Relaxed structures: Y2CoAg

Films of Y2CoAg with (110) faces were cut to different thicknesses. Each has the bulk's composition, and bare surfaces. The in-plane lattice was held at the bulk's, and all atoms relaxed.

The (110) surface of Y2CoAg (P4/mmm), 4.7 Å film, spin-polarized, relaxed in PBEsol:
8
Lattice="7.2965 0 0 0 4.7334 0 0 0 15.3667" pbc="T T F"
Y 1.709 2.367 6.365
Y 5.587 2.367 6.365
Ag 3.648 0 6.793
Co 0 0 7.218
Co 0 2.367 8.149
Ag 3.648 2.367 8.574
Y 1.709 0 9.002
Y 5.587 0 9.002

The (110) surface of Y2CoAg (P4/mmm), 7.1 Å film, spin-polarized, relaxed in PBEsol:
12
Lattice="7.2965 0 0 0 4.7334 0 0 0 17.7334" pbc="T T F"
Y 1.612 2.367 6.466
Y 5.684 2.367 6.466
Ag 3.648 0 6.686
Co 0 0 6.798
Y 1.607 0 8.867
Y 5.689 0 8.867
Co 0 2.367 8.867
Ag 3.648 2.367 8.867
Co 0 0 10.935
Ag 3.648 0 11.048
Y 1.612 2.367 11.267
Y 5.684 2.367 11.267

The (110) surface of Y2CoAg (P4/mmm), 9.5 Å film, spin-polarized, relaxed in PBEsol:
16
Lattice="7.2965 0 0 0 4.7334 0 0 0 20.1001" pbc="T T F"
Y 1.605 2.367 6.443
Y 5.691 2.367 6.443
Ag 3.648 0 6.73
Co 0 0 6.885
Co 0 2.367 8.697
Ag 3.648 2.367 8.719
Y 1.615 0 8.908
Y 5.682 0 8.908
Y 1.615 2.367 11.192
Y 5.682 2.367 11.192
Co 0 0 11.403
Ag 3.648 0 11.381
Co 0 2.367 13.215
Ag 3.648 2.367 13.37
Y 1.605 0 13.657
Y 5.691 0 13.657
